Relaxed structures: Y2CdS4

In Y2CdS4, one Cd atom in 4 was replaced by In, Tl or Bi. All runs used one cell of 28 atoms, in which the atoms and the lattice relaxed.

Y2CdS4 (I41/amd), relaxed in r2SCAN (our DFT code):
{"group": "I4_1/amd", "origin": 2, "cell": {"a": 7.955, "c": 11.247}, "sites": [["Cd", "4b", 0, 0.25, 0.375], ["S", "16h", 0, 0.0138, 0.7568], ["Y", "8c", 0, 0, 0]]}

Y2CdS4 (I41/amd), relaxed in PBEsol (our DFT code):
{"group": "I4_1/amd", "origin": 2, "cell": {"a": 7.874, "c": 11.127}, "sites": [["Cd", "4b", 0, 0.25, 0.375], ["S", "16h", 0, 0.0134, 0.7566], ["Y", "8c", 0, 0, 0]]}

Y2CdS4 (I41/amd), relaxed in LDA (CP2K):
{"group": "I4_1/amd", "origin": 2, "cell": {"a": 7.805, "c": 11.028}, "sites": [["Cd", "4b", 0, 0.25, 0.375], ["S", "16h", 0, 0.0146, 0.7571], ["Y", "8c", 0, 0, 0]]}

In substituting for Cd in Y2CdS4 (I41/amd), 1 in 4, relaxed in r2SCAN (our DFT code):
{"group": "P-4m2", "cell": {"a": 7.967, "c": 11.243}, "sites": [["Cd", "1b", 0.5, 0.5, 0], ["Cd", "2g", 0, 0.5, 0.2491], ["In", "1d", 0, 0, 0.5], ["S", "4j", 0, 0.2351, 0.1189], ["S", "4j", 0, 0.2659, 0.6315], ["S", "4k", 0.2367, 0.5, 0.8684], ["S", "4k", 0.2628, 0.5, 0.3819], ["Y", "4j", 0, 0.2513, 0.8761], ["Y", "4k", 0.2524, 0.5, 0.6255]]}

In substituting for Cd in Y2CdS4 (I41/amd), 1 in 4, relaxed in PBEsol (our DFT code):
{"group": "P-4m2", "cell": {"a": 7.885, "c": 11.124}, "sites": [["Cd", "1b", 0.5, 0.5, 0], ["Cd", "2g", 0, 0.5, 0.2489], ["In", "1d", 0, 0, 0.5], ["S", "4j", 0, 0.2353, 0.1192], ["S", "4j", 0, 0.2658, 0.6312], ["S", "4k", 0.2371, 0.5, 0.8685], ["S", "4k", 0.2622, 0.5, 0.3816], ["Y", "4j", 0, 0.2513, 0.8762], ["Y", "4k", 0.2528, 0.5, 0.6254]]}

In substituting for Cd in Y2CdS4 (I41/amd), 1 in 4, relaxed in LDA (CP2K):
{"group": "P-4m2", "cell": {"a": 7.812, "c": 11.018}, "sites": [["Cd", "1b", 0.5, 0.5, 0], ["Cd", "2g", 0, 0.5, 0.2488], ["In", "1d", 0, 0, 0.5], ["S", "4j", 0, 0.2342, 0.1185], ["S", "4j", 0, 0.2659, 0.6311], ["S", "4k", 0.236, 0.5, 0.8678], ["S", "4k", 0.2634, 0.5, 0.382], ["Y", "4j", 0, 0.2512, 0.876], ["Y", "4k", 0.2527, 0.5, 0.6251]]}

Tl substituting for Cd in Y2CdS4 (I41/amd), 1 in 4, relaxed in r2SCAN (our DFT code):
{"group": "P-4m2", "cell": {"a": 8.006, "c": 11.284}, "sites": [["Cd", "1b", 0.5, 0.5, 0], ["Cd", "2g", 0, 0.5, 0.2499], ["S", "4j", 0, 0.2341, 0.1202], ["S", "4j", 0, 0.276, 0.6376], ["S", "4k", 0.2367, 0.5, 0.8705], ["S", "4k", 0.2623, 0.5, 0.383], ["Tl", "1d", 0, 0, 0.5], ["Y", "4j", 0, 0.2522, 0.878], ["Y", "4k", 0.2536, 0.5, 0.6277]]}

Tl substituting for Cd in Y2CdS4 (I41/amd), 1 in 4, relaxed in PBEsol (our DFT code):
{"group": "P-4m2", "cell": {"a": 7.921, "c": 11.158}, "sites": [["Cd", "1b", 0.5, 0.5, 0], ["Cd", "2g", 0, 0.5, 0.2497], ["S", "4j", 0, 0.2344, 0.1205], ["S", "4j", 0, 0.2753, 0.6368], ["S", "4k", 0.237, 0.5, 0.8706], ["S", "4k", 0.2618, 0.5, 0.3827], ["Tl", "1d", 0, 0, 0.5], ["Y", "4j", 0, 0.2521, 0.8779], ["Y", "4k", 0.2538, 0.5, 0.6275]]}

Tl substituting for Cd in Y2CdS4 (I41/amd), 1 in 4, relaxed in LDA (CP2K):
{"group": "P-4m2", "cell": {"a": 7.848, "c": 11.051}, "sites": [["Cd", "1b", 0.5, 0.5, 0], ["Cd", "2g", 0, 0.5, 0.2497], ["S", "4j", 0, 0.2332, 0.1199], ["S", "4j", 0, 0.2754, 0.6366], ["S", "4k", 0.2358, 0.5, 0.8699], ["S", "4k", 0.263, 0.5, 0.3832], ["Tl", "1d", 0, 0, 0.5], ["Y", "4j", 0, 0.252, 0.8777], ["Y", "4k", 0.2537, 0.5, 0.6272]]}

Bi substituting for Cd in Y2CdS4 (I41/amd), 1 in 4, relaxed in r2SCAN (our DFT code):
{"group": "P-4m2", "cell": {"a": 8.019, "c": 11.289}, "sites": [["Bi", "1d", 0, 0, 0.5], ["Cd", "1b", 0.5, 0.5, 0], ["Cd", "2g", 0, 0.5, 0.2483], ["S", "4j", 0, 0.2329, 0.1211], ["S", "4j", 0, 0.2752, 0.6374], ["S", "4k", 0.236, 0.5, 0.8703], ["S", "4k", 0.2619, 0.5, 0.3838], ["Y", "4j", 0, 0.253, 0.8801], ["Y", "4k", 0.2563, 0.5, 0.6293]]}

Bi substituting for Cd in Y2CdS4 (I41/amd), 1 in 4, relaxed in PBEsol (our DFT code):
{"group": "P-4m2", "cell": {"a": 7.936, "c": 11.167}, "sites": [["Bi", "1d", 0, 0, 0.5], ["Cd", "1b", 0.5, 0.5, 0], ["Cd", "2g", 0, 0.5, 0.2484], ["S", "4j", 0, 0.233, 0.1218], ["S", "4j", 0, 0.2755, 0.6373], ["S", "4k", 0.2362, 0.5, 0.8707], ["S", "4k", 0.2613, 0.5, 0.384], ["Y", "4j", 0, 0.253, 0.8805], ["Y", "4k", 0.2569, 0.5, 0.6296]]}

Bi substituting for Cd in Y2CdS4 (I41/amd), 1 in 4, relaxed in LDA (CP2K):
{"group": "P-4m2", "cell": {"a": 7.866, "c": 11.072}, "sites": [["Bi", "1d", 0, 0, 0.5], ["Cd", "1b", 0.5, 0.5, 0], ["Cd", "2g", 0, 0.5, 0.2489], ["S", "4j", 0, 0.2319, 0.1214], ["S", "4j", 0, 0.277, 0.6384], ["S", "4k", 0.2352, 0.5, 0.8703], ["S", "4k", 0.2623, 0.5, 0.3848], ["Y", "4j", 0, 0.253, 0.8805], ["Y", "4k", 0.2566, 0.5, 0.6297]]}
